Orthorhombic V5W3Sn from first principles

This crystal was modelled from V8Sn (I4/mmm) by replacing 37.5% of the V by W in an ordered pattern.

We optimised the atoms and lattice with plane-wave r2SCAN in VASP, keeping the symmetry. For comparison we relaxed it with PBEsol (VASP) and the machine-learned potential PET-OMAD-S.

Computing times, on virtual CPUs of a shared Intel Xeon server
Method | k-points | One run
r2SCAN (VASP) | 11×11×11 | not given
r2SCAN (GPAW) | 11×11×11 | 32 min on 8 CPUs
PBEsol (VASP) | 11×11×11 | not given
PET-OMAD-S | n/a | under 1 s on 1 CPU
One run is the wall time to compute the 9-atom cell from scratch, at fixed geometry with those k-points, plus any analysis of its bands, orbitals and charges, which differs between methods.

The density of states is a broadened average over interpolated bands, and can be 20% or more from the value at the Fermi level itself.

Method | Formation energy (eV/atom) | Volume per atom (Å³) | Bulk modulus (GPa) | Density of states within 0.4 eV of E_F (states/eV per atom)
r2SCAN | 0.044 | 15.07 | n/a | 0.94
PBEsol | 0.037 | 14.74 | n/a | 0.99
PET-OMAD-S | 0.018 | 14.73 | 197 | n/a

It has no band gap in r2SCAN, and the states at the Fermi level are mainly V d and W d.

At 0 K, PET-OMAD-S finds no imaginary vibration in a supercell of 18 atoms. In r2SCAN it is unstable against its elements.

The crystal is orthorhombic (Imm2). Its primitive cell in POSCAR format:
V5W3Sn
1.0
0 0 -3.1325
4.6423 -4.6622 -1.5663
-4.6423 -4.6622 1.5663
W V Sn
3 5 1
Direct
0.6787 0.9951 0.3525
0.6787 0.6475 0.0049
0.6609 0.3391 0.6609
0.3245 0.9971 0.6462
0.3245 0.3538 0.0029
0.3391 0.6609 0.3391
0.0006 0.6604 0.6616
0.0006 0.3384 0.3396
0.9924 0.0076 0.9924